Relaxed structures: Cd2Sn2As2BiSb

Hydrostatic pressure was applied to Cd2Sn2As2BiSb. The atoms and the lattice relaxed at each pressure.

Cd2Sn2As2BiSb (C2), relaxed in HISS (our DFT code):
{"group": "C2", "cell": {"a": 14.071, "b": 6.282, "c": 6.401, "beta": 117.02}, "sites": [["As", "4c", 0.248, 0.0083, 0.7334], ["Bi", "2b", 0, 0.4807, 0.5], ["Cd", "4c", 0.1423, 0.2473, 0.9086], ["Sb", "2a", 0, 0.003, 0], ["Sn", "4c", 0.1306, 0.7526, 0.3827]]}

Cd2Sn2As2BiSb (C2), relaxed in LDA (SIESTA):
{"group": "C2", "cell": {"a": 14.081, "b": 6.211, "c": 6.375, "beta": 116.76}, "sites": [["As", "4c", 0.2458, 0.0128, 0.7358], ["Bi", "2b", 0, 0.4642, 0.5], ["Cd", "4c", 0.1449, 0.2502, 0.9182], ["Sb", "2a", 0, 0.009, 0], ["Sn", "4c", 0.1286, 0.7504, 0.3832]]}

Cd2Sn2As2BiSb (C2), at 0.5 GPa, relaxed in r2SCAN (our DFT code):
{"group": "C2", "cell": {"a": 14.156, "b": 6.275, "c": 6.436, "beta": 116.99}, "sites": [["As", "4c", 0.2468, 0.0108, 0.7333], ["Bi", "2b", 0, 0.4725, 0.5], ["Cd", "4c", 0.1443, 0.2487, 0.9145], ["Sb", "2a", 0, 0.0056, 0], ["Sn", "4c", 0.1299, 0.7515, 0.3833]]}

Cd2Sn2As2BiSb (C2), at 0.5 GPa, relaxed in PBEsol (our DFT code):
{"group": "C2", "cell": {"a": 14.084, "b": 6.215, "c": 6.394, "beta": 116.84}, "sites": [["As", "4c", 0.2456, 0.0137, 0.7339], ["Bi", "2b", 0, 0.464, 0.5], ["Cd", "4c", 0.1454, 0.2502, 0.9197], ["Sb", "2a", 0, 0.0075, 0], ["Sn", "4c", 0.129, 0.7504, 0.3842]]}

Cd2Sn2As2BiSb (C2), at 0.5 GPa, relaxed in HISS (our DFT code):
{"group": "C2", "cell": {"a": 14.022, "b": 6.263, "c": 6.38, "beta": 117.01}, "sites": [["As", "4c", 0.2478, 0.0086, 0.7334], ["Bi", "2b", 0, 0.4795, 0.5], ["Cd", "4c", 0.1427, 0.2475, 0.9095], ["Sb", "2a", 0, 0.0032, 0], ["Sn", "4c", 0.1304, 0.7525, 0.3829]]}

Cd2Sn2As2BiSb (C2), at 0.5 GPa, relaxed in LDA (SIESTA):
{"group": "C2", "cell": {"a": 14.024, "b": 6.179, "c": 6.363, "beta": 116.74}, "sites": [["As", "4c", 0.2448, 0.0152, 0.7341], ["Bi", "2b", 0, 0.4599, 0.5], ["Cd", "4c", 0.1456, 0.2515, 0.9221], ["Sb", "2a", 0, 0.0077, 0], ["Sn", "4c", 0.1282, 0.7495, 0.3843]]}

Cd2Sn2As2BiSb (C2), at 1 GPa, relaxed in r2SCAN (our DFT code):
{"group": "C2", "cell": {"a": 14.104, "b": 6.248, "c": 6.419, "beta": 116.97}, "sites": [["As", "4c", 0.2464, 0.012, 0.7326], ["Bi", "2b", 0, 0.47, 0.5], ["Cd", "4c", 0.1448, 0.2493, 0.9166], ["Sb", "2a", 0, 0.0052, 0], ["Sn", "4c", 0.1296, 0.7511, 0.3839]]}

Cd2Sn2As2BiSb (C2), at 1 GPa, relaxed in PBEsol (our DFT code):
{"group": "C2", "cell": {"a": 14.022, "b": 6.184, "c": 6.381, "beta": 116.82}, "sites": [["As", "4c", 0.2446, 0.0163, 0.7324], ["Bi", "2b", 0, 0.4595, 0.5], ["Cd", "4c", 0.146, 0.2516, 0.924], ["Sb", "2a", 0, 0.0057, 0], ["Sn", "4c", 0.1286, 0.7494, 0.3857]]}

Cd2Sn2As2BiSb (C2), at 1 GPa, relaxed in HISS (our DFT code):
{"group": "C2", "cell": {"a": 13.981, "b": 6.24, "c": 6.362, "beta": 117.0}, "sites": [["As", "4c", 0.2477, 0.009, 0.7331], ["Bi", "2b", 0, 0.4782, 0.5], ["Cd", "4c", 0.1431, 0.2477, 0.9104], ["Sb", "2a", 0, 0.0035, 0], ["Sn", "4c", 0.1302, 0.7524, 0.383]]}

Cd2Sn2As2BiSb (C2), at 1 GPa, relaxed in LDA (SIESTA):
{"group": "C2", "cell": {"a": 13.964, "b": 6.149, "c": 6.35, "beta": 116.72}, "sites": [["As", "4c", 0.2436, 0.0184, 0.7324], ["Bi", "2b", 0, 0.455, 0.5], ["Cd", "4c", 0.1461, 0.2531, 0.9269], ["Sb", "2a", 0, 0.0054, 0], ["Sn", "4c", 0.1279, 0.7483, 0.386]]}

Cd2Sn2As2BiSb (C2), at 2 GPa, relaxed in r2SCAN (our DFT code):
{"group": "C2", "cell": {"a": 14.004, "b": 6.195, "c": 6.387, "beta": 116.94}, "sites": [["As", "4c", 0.2452, 0.0152, 0.7308], ["Bi", "2b", 0, 0.4643, 0.5], ["Cd", "4c", 0.1458, 0.2508, 0.9218], ["Sb", "2a", 0, 0.0038, 0], ["Sn", "4c", 0.129, 0.7501, 0.3855]]}

Cd2Sn2As2BiSb (C2), at 2 GPa, relaxed in PBEsol (our DFT code):
{"group": "C2", "cell": {"a": 13.868, "b": 6.112, "c": 6.36, "beta": 116.75}, "sites": [["As", "4c", 0.2406, 0.027, 0.7272], ["Bi", "2b", 0, 0.4437, 0.5], ["Cd", "4c", 0.1472, 0.257, 0.9393], ["Sb", "2a", 0, 0.9972, 0], ["Sn", "4c", 0.128, 0.7456, 0.392]]}

Cd2Sn2As2BiSb (C2), at 2 GPa, relaxed in r2SCAN+SOC (our DFT code):
{"group": "C2", "cell": {"a": 14.048, "b": 6.196, "c": 6.373, "beta": 116.95}, "sites": [["As", "4c", 0.2455, 0.0166, 0.7314], ["Bi", "2b", 0, 0.4626, 0.5], ["Cd", "4c", 0.1463, 0.2496, 0.9236], ["Sb", "2a", 0, 0.0044, 0], ["Sn", "4c", 0.129, 0.7504, 0.3864]]}

Cd2Sn2As2BiSb (C2), at 2 GPa, relaxed in HISS (our DFT code):
{"group": "C2", "cell": {"a": 13.89, "b": 6.201, "c": 6.328, "beta": 117.01}, "sites": [["As", "4c", 0.2472, 0.0103, 0.7324], ["Bi", "2b", 0, 0.4755, 0.5], ["Cd", "4c", 0.1437, 0.2483, 0.9128], ["Sb", "2a", 0, 0.0033, 0], ["Sn", "4c", 0.1298, 0.752, 0.3836]]}

Cd2Sn2As2BiSb (C2), at 2 GPa, relaxed in LDA (SIESTA):
{"group": "C2", "cell": {"a": 13.835, "b": 6.083, "c": 6.329, "beta": 116.67}, "sites": [["As", "4c", 0.2404, 0.0272, 0.728], ["Bi", "2b", 0, 0.4419, 0.5], ["Cd", "4c", 0.1472, 0.2574, 0.9394], ["Sb", "2a", 0, 0.9987, 0], ["Sn", "4c", 0.1273, 0.7451, 0.3913]]}
